Crystal record: Rb2CaZn2SeS3 (Cm)

This crystal was derived from Rb2CaZn2Se4 (C2/m) by replacing 75% of the Se by S in an ordered pattern.

Method
HSE06: hybrid DFT, gave the structure
r2SCAN: meta-GGA DFT, relaxed for itself
SevenNet-0: machine-learned potential, relaxed for itself
r2SCAN+D4: meta-GGA DFT, relaxed for itself

Computing times, on virtual CPUs of a shared AMD EPYC server
Method | k-points | One run
HSE06 | 4×2×4 | 1.7 min on 1 CPU
r2SCAN | 6×4×6 | 2.1 min on 1 CPU
r2SCAN+D4 | 6×4×6 | 71 s on 1 CPU
DSH | 4×2×4 | 2.1 min on 1 CPU
SevenNet-0 | n/a | under 1 s on 1 CPU
One run is the wall time to compute the 9-atom cell from scratch, at fixed geometry with those k-points, plus any analysis of its bands, orbitals and charges, which differs between methods. One run of DSH leaves out the run for its permittivity. Semilocal runs correct the energies, forces and stresses of HSE06 for a coarse k-mesh, and a single run's time leaves them out.

The formation energy's elemental references include the S8 molecule. The HSE06 k-mesh is coarse, which can put its gap about 0.05 eV off.

Properties
Property | Method and value
Band gap (eV) | HSE06 gives 3.31, r2SCAN gives 2.82, r2SCAN+D4 gives 2.86
Formation energy (eV/atom) | HSE06 gives −1.374, r2SCAN gives −1.461, SevenNet-0 gives −1.248
Volume per atom (Å³) | HSE06 gives 26.24, r2SCAN gives 25.86, SevenNet-0 gives 26.67, r2SCAN+D4 gives 25.50
Mean static permittivity | r2SCAN+D4 gives 9.0
Bulk modulus (GPa) | HSE06 gives 30, r2SCAN gives 32, SevenNet-0 gives 27
Harmonic-mean electron mass (m_e) | HSE06 gives 0.275, r2SCAN gives 0.290, r2SCAN+D4 gives 0.292

In HSE06 the gap is direct. The hybrid DSH in a DFT program disagrees on the band gap, giving 4.24 eV.

Stability
At 0 K, PBEsol in a DFT program finds no imaginary vibration at the zone centre.

Structure
The crystal is monoclinic (Cm). Its primitive cell in fractional coordinates:
a, b, c = 4.051, 7.884, 8.087 Å; α, β, γ = 108.57°, 104.51°, 90°
Ca 0.9978 0.9971 0.9956
Zn 0.3292 0.0221 0.6584
Zn 0.6709 0.9706 0.3418
Se 0.2062 0.1719 0.4125
S 0.7932 0.8403 0.5863
S 0.4726 0.2221 0.9451
S 0.5268 0.7723 0.0537
Rb 0.1246 0.5434 0.2492
Rb 0.8787 0.4602 0.7574